Relaxed structures: Ga3As2Sb

In Ga3As2Sb, every As atom was replaced by N or P. Each began in the structure of Ga3As2Sb, and the atoms and the lattice relaxed within its symmetry.

Ga3P2Sb (I-4m2), relaxed in PBE (GPAW):
{"group": "I-4m2", "cell": {"a": 4.077, "c": 17.269}, "sites": [["Ga", "2a", 0, 0, 0], ["Ga", "4e", 0, 0, 0.3449], ["P", "4f", 0, 0.5, 0.0775], ["Sb", "2d", 0, 0.5, 0.75]]}
